Relaxed structures: Sr3Rh8B6

One point defect at a time was put into Sr3Rh8B6: Rh vacancy (site 1 of 3); Rh vacancy (site 2 of 3); Rh vacancy (site 3 of 3). The perfect cell has 34 atoms. Its lattice was held, and the atoms relaxed.

Sr3Rh8B6 (Fmmm), relaxed in r2SCAN:
{"group": "Fmmm", "cell": {"a": 5.578, "b": 9.96, "c": 17.098}, "sites": [["B", "8h", 0, 0.164, 0.5], ["B", "16m", 0, 0.1653, 0.3309], ["Rh", "8f", 0.25, 0.25, 0.25], ["Rh", "8i", 0, 0, 0.4133], ["Rh", "16j", 0.25, 0.25, 0.0842], ["Sr", "4a", 0, 0, 0], ["Sr", "8i", 0, 0, 0.1832]]}

Sr3Rh8B6 (Fmmm), relaxed in PBEsol:
{"group": "Fmmm", "cell": {"a": 5.542, "b": 9.895, "c": 16.989}, "sites": [["B", "8h", 0, 0.1644, 0.5], ["B", "16m", 0, 0.1638, 0.3305], ["Rh", "8f", 0.25, 0.25, 0.25], ["Rh", "8i", 0, 0, 0.4136], ["Rh", "16j", 0.25, 0.25, 0.0844], ["Sr", "4a", 0, 0, 0], ["Sr", "8i", 0, 0, 0.1829]]}

A neutral Rh vacancy (site 1 of 3) in Sr3Rh8B6 (Fmmm), 34-atom cell, relaxed in r2SCAN:
{"group": "C222", "cell": {"a": 5.578, "b": 9.96, "c": 17.098}, "sites": [["B", "8l", 0.2391, 0.4197, 0.0839], ["B", "8l", 0.2458, 0.0871, 0.2497], ["B", "8l", 0.249, 0.4158, 0.4188], ["Rh", "2b", 0, 0.5, 0], ["Rh", "2c", 0, 0.5, 0.5], ["Rh", "2d", 0, 0, 0.5], ["Rh", "4i", 0, 0, 0.164], ["Rh", "4i", 0, 0, 0.3343], ["Rh", "4j", 0, 0.5, 0.1652], ["Rh", "4j", 0, 0.5, 0.3334], ["Rh", "4k", 0.25, 0.25, 0.1589], ["Rh", "4k", 0.25, 0.25, 0.3351], ["Sr", "4k", 0.25, 0.25, 0.5676], ["Sr", "4k", 0.25, 0.25, 0.7518], ["Sr", "4k", 0.25, 0.25, 0.9387]]}

A neutral Rh vacancy (site 1 of 3) in Sr3Rh8B6 (Fmmm), 34-atom cell, relaxed in PBEsol:
{"group": "C222", "cell": {"a": 5.542, "b": 9.895, "c": 16.989}, "sites": [["B", "8l", 0.2413, 0.4196, 0.083], ["B", "8l", 0.2465, 0.087, 0.2495], ["B", "8l", 0.2491, 0.4145, 0.4191], ["Rh", "2b", 0, 0.5, 0], ["Rh", "2c", 0, 0.5, 0.5], ["Rh", "2d", 0, 0, 0.5], ["Rh", "4i", 0, 0, 0.1638], ["Rh", "4i", 0, 0, 0.3344], ["Rh", "4j", 0, 0.5, 0.1649], ["Rh", "4j", 0, 0.5, 0.3335], ["Rh", "4k", 0.25, 0.25, 0.1591], ["Rh", "4k", 0.25, 0.25, 0.3349], ["Sr", "4k", 0.25, 0.25, 0.5679], ["Sr", "4k", 0.25, 0.25, 0.7519], ["Sr", "4k", 0.25, 0.25, 0.9384]]}

A neutral Rh vacancy (site 2 of 3) in Sr3Rh8B6 (Fmmm), 34-atom cell, relaxed in r2SCAN:
33
Lattice="5.5781 0 0 -2.789 -4.9801 0 0 0 -17.0975" pbc="T T T"
B 0 -3.382 -17.037
B 2.789 -1.598 -17.037
Rh -1.395 -2.49 -15.682
Rh 1.395 -2.49 -15.682
Rh 2.789 0 -15.555
B 0 -3.337 -14.18
B 2.789 -1.643 -14.18
Sr 0 0 -13.965
Rh -1.395 -2.49 -12.826
Rh 1.395 -2.49 -12.826
Sr 2.789 0 -11.692
B 2.789 -3.354 -11.452
B 0 -1.626 -11.452
Rh -1.395 -2.49 -9.995
Rh 1.395 -2.49 -9.995
Rh 0 0 -10.039
B 2.789 -3.338 -8.57
B 0 -1.642 -8.57
Sr 2.789 0 -8.585
Rh -1.395 -2.49 -7.102
Rh 1.395 -2.49 -7.102
Rh 0 0 -7.095
B 2.789 -3.368 -5.688
B 0 -1.612 -5.688
Sr 2.789 0 -5.477
Rh -1.395 -2.49 -4.272
Rh 1.395 -2.49 -4.272
Sr 0 0 -3.148
B 0 -3.071 -2.859
B 2.789 -1.909 -2.859
Rh -1.395 -2.49 -1.421
Rh 1.395 -2.49 -1.421
Sr 0 0 -0.009

A neutral Rh vacancy (site 2 of 3) in Sr3Rh8B6 (Fmmm), 34-atom cell, relaxed in PBEsol:
33
Lattice="5.5424 0 0 -2.7712 -4.9475 0 0 0 -16.9889" pbc="T T T"
B 0 -3.372 -16.949
B 2.771 -1.576 -16.949
Rh -1.386 -2.474 -15.581
Rh 1.386 -2.474 -15.581
Rh 2.771 0 -15.472
B 0 -3.318 -14.094
B 2.771 -1.629 -14.094
Sr 0 0 -13.882
Rh -1.386 -2.474 -12.744
Rh 1.386 -2.474 -12.744
Sr 2.771 0 -11.615
B 2.771 -3.344 -11.383
B 0 -1.604 -11.383
Rh 0 0 -9.965
Rh -1.386 -2.474 -9.935
Rh 1.386 -2.474 -9.935
B 2.771 -3.312 -8.51
B 0 -1.636 -8.51
Sr 2.771 0 -8.528
Rh -1.386 -2.474 -7.052
Rh 1.386 -2.474 -7.052
Rh 0 0 -7.05
B 2.771 -3.356 -5.637
B 0 -1.591 -5.637
Sr 2.771 0 -5.444
Rh -1.386 -2.474 -4.242
Rh 1.386 -2.474 -4.242
Sr 0 0 -3.121
B 0 -3.092 -2.841
B 2.771 -1.856 -2.841
Rh -1.386 -2.474 -1.409
Rh 1.386 -2.474 -1.409
Sr 0 0 -0.007

A neutral Rh vacancy (site 3 of 3) in Sr3Rh8B6 (Fmmm), 34-atom cell, relaxed in r2SCAN:
33
Lattice="5.5781 0 0 -2.789 -4.9801 0 0 0 -17.0975" pbc="T T T"
Rh -1.395 -2.49 -15.657
Rh 1.395 -2.49 -15.661
Rh 2.789 0 -15.624
B 0.001 -3.333 -14.207
B 2.788 -1.647 -14.207
Sr 0 0 -13.962
Rh -1.395 -2.49 -12.807
Rh 1.395 -2.49 -12.832
Sr 2.789 0 -11.661
B 2.781 -3.329 -11.427
B 0.008 -1.651 -11.427
Rh -1.395 -2.49 -9.956
Rh 1.395 -2.49 -9.997
Rh 0 0 -9.98
B 2.797 -3.338 -8.558
B -0.008 -1.642 -8.558
Sr 2.789 0 -8.502
Rh -1.395 -2.49 -7.106
Rh 0 0 -7.049
B 2.758 -3.326 -5.684
B 0.031 -1.654 -5.684
Sr 2.789 0 -5.399
Rh -1.395 -2.49 -4.306
Rh 1.395 -2.49 -4.299
Sr 0 0 -3.145
B 0.004 -3.322 -2.903
B 2.785 -1.658 -2.903
Rh -1.395 -2.49 -1.46
Rh 2.789 0 -1.5
Rh 1.395 -2.49 -1.429
B -0.001 -3.348 -0.006
B 2.79 -1.632 -0.006
Sr 0 0 -0.004

A neutral Rh vacancy (site 3 of 3) in Sr3Rh8B6 (Fmmm), 34-atom cell, relaxed in PBEsol:
33
Lattice="5.5424 0 0 -2.7712 -4.9475 0 0 0 -16.9889" pbc="T T T"
Rh -1.386 -2.474 -15.554
Rh 1.386 -2.474 -15.558
Rh 2.771 0 -15.529
B 0.001 -3.324 -14.109
B 2.77 -1.623 -14.109
Sr 0 0 -13.879
Rh -1.386 -2.474 -12.725
Rh 1.386 -2.474 -12.747
Sr 2.771 0 -11.583
B 2.768 -3.325 -11.358
B 0.004 -1.623 -11.358
Rh -1.386 -2.474 -9.893
Rh 1.386 -2.474 -9.935
Rh 0 0 -9.912
B 2.761 -3.303 -8.49
B 0.01 -1.645 -8.49
Sr 2.771 0 -8.454
Rh -1.386 -2.474 -7.06
Rh 0 0 -7.015
B 2.738 -3.312 -5.648
B 0.033 -1.636 -5.648
Sr 2.771 0 -5.369
Rh -1.386 -2.474 -4.282
Rh 1.386 -2.474 -4.273
Sr 0 0 -3.123
B 0.003 -3.314 -2.892
B 2.768 -1.633 -2.892
Rh -1.386 -2.474 -1.455
Rh 2.771 0 -1.486
Rh 1.386 -2.474 -1.426
B -0.001 -3.323 -0.006
B 2.772 -1.625 -0.006
Sr 0 0 -0.005
